Relaxed structures: KCrSeTe

One point defect at a time was put into KCrSeTe: K vacancy; Cr vacancy; H interstitial. The perfect cell has 28 atoms. Its lattice was held, and the atoms relaxed.

A neutral K vacancy in KCrSeTe (R3m), 28-atom cell, spin-polarized, relaxed in r2SCAN:
{"group": "R3", "cell": {"a": 10.555, "c": 23.082}, "sites": [["Cr", "3a", 0, 0, 0.7715], ["Cr", "9b", 0.0455, 0.2371, 0.439], ["Cr", "9b", 0.1409, 0.7122, 0.7712], ["K", "9b", 0.0569, 0.2511, 0.9524], ["K", "9b", 0.1388, 0.7236, 0.2859], ["Se", "3a", 0, 0, 0.0481], ["Se", "9b", 0.0489, 0.2378, 0.7163], ["Se", "9b", 0.1456, 0.7135, 0.0513], ["Te", "3a", 0, 0, 0.506], ["Te", "9b", 0.0464, 0.2341, 0.1705], ["Te", "9b", 0.1441, 0.7152, 0.5045]]}

A neutral K vacancy in KCrSeTe (R3m), 28-atom cell, spin-polarized, relaxed in PBEsol:
{"group": "R3", "cell": {"a": 10.391, "c": 22.776}, "sites": [["Cr", "3a", 0, 0, 0.9431], ["Cr", "9b", 0.0456, 0.8077, 0.6102], ["Cr", "9b", 0.1412, 0.4294, 0.9423], ["K", "9b", 0.0567, 0.8055, 0.0948], ["K", "9b", 0.1392, 0.4156, 0.4284], ["Se", "3a", 0, 0, 0.6651], ["Se", "9b", 0.0465, 0.8123, 0.3287], ["Se", "9b", 0.1442, 0.4288, 0.6637], ["Te", "3a", 0, 0, 0.2092], ["Te", "9b", 0.0485, 0.8107, 0.8773], ["Te", "9b", 0.1458, 0.4329, 0.2111]]}

A neutral Cr vacancy in KCrSeTe (R3m), 28-atom cell, spin-polarized, relaxed in r2SCAN:
{"group": "R3", "cell": {"a": 10.555, "c": 23.082}, "sites": [["Cr", "9b", 0.0454, 0.2399, 0.2949], ["Cr", "9b", 0.1444, 0.7178, 0.6293], ["K", "3a", 0, 0, 0.144], ["K", "9b", 0.0622, 0.2359, 0.8064], ["K", "9b", 0.1518, 0.7158, 0.1476], ["Se", "3a", 0, 0, 0.9097], ["Se", "9b", 0.0551, 0.2676, 0.5709], ["Se", "9b", 0.14, 0.7104, 0.9076], ["Te", "3a", 0, 0, 0.3616], ["Te", "9b", 0.0498, 0.2394, 0.0295], ["Te", "9b", 0.139, 0.72, 0.3608]]}

A neutral Cr vacancy in KCrSeTe (R3m), 28-atom cell, spin-polarized, relaxed in PBEsol:
{"group": "R3", "cell": {"a": 10.391, "c": 22.776}, "sites": [["Cr", "9b", 0.052, 0.8097, 0.8946], ["Cr", "9b", 0.1384, 0.4254, 0.2292], ["K", "3a", 0, 0, 0.7128], ["K", "9b", 0.0497, 0.8184, 0.3768], ["K", "9b", 0.1607, 0.4312, 0.7175], ["Se", "3a", 0, 0, 0.9455], ["Se", "9b", 0.0434, 0.8064, 0.6148], ["Se", "9b", 0.12, 0.3978, 0.9522], ["Te", "3a", 0, 0, 0.4973], ["Te", "9b", 0.0538, 0.8051, 0.1632], ["Te", "9b", 0.1438, 0.4279, 0.4953]]}

A neutral H interstitial in KCrSeTe (R3m), 28-atom cell, spin-polarized, relaxed in r2SCAN:
{"group": "R3", "cell": {"a": 10.555, "c": 23.082}, "sites": [["Cr", "3a", 0, 0, 0.6209], ["Cr", "9b", 0.0453, 0.2363, 0.2998], ["Cr", "9b", 0.1444, 0.7145, 0.6334], ["H", "3a", 0, 0, 0.5517], ["K", "3a", 0, 0, 0.1476], ["K", "9b", 0.0537, 0.2378, 0.8112], ["K", "9b", 0.1437, 0.7112, 0.1474], ["Se", "3a", 0, 0, 0.9108], ["Se", "9b", 0.0501, 0.2521, 0.5765], ["Se", "9b", 0.1414, 0.713, 0.9107], ["Te", "3a", 0, 0, 0.3656], ["Te", "9b", 0.0494, 0.2387, 0.0327], ["Te", "9b", 0.1489, 0.714, 0.3608]]}

A neutral H interstitial in KCrSeTe (R3m), 28-atom cell, spin-polarized, relaxed in PBEsol:
{"group": "R3", "cell": {"a": 10.391, "c": 22.776}, "sites": [["Cr", "3a", 0, 0, 0.237], ["Cr", "9b", 0.048, 0.8109, 0.8906], ["Cr", "9b", 0.1425, 0.43, 0.2242], ["H", "3a", 0, 0, 0.307], ["K", "3a", 0, 0, 0.7092], ["K", "9b", 0.0444, 0.8094, 0.3765], ["K", "9b", 0.1485, 0.4285, 0.7122], ["Se", "3a", 0, 0, 0.9453], ["Se", "9b", 0.0466, 0.8083, 0.6119], ["Se", "9b", 0.1322, 0.4158, 0.9465], ["Te", "3a", 0, 0, 0.4921], ["Te", "9b", 0.0469, 0.8167, 0.1637], ["Te", "9b", 0.144, 0.4281, 0.4919]]}
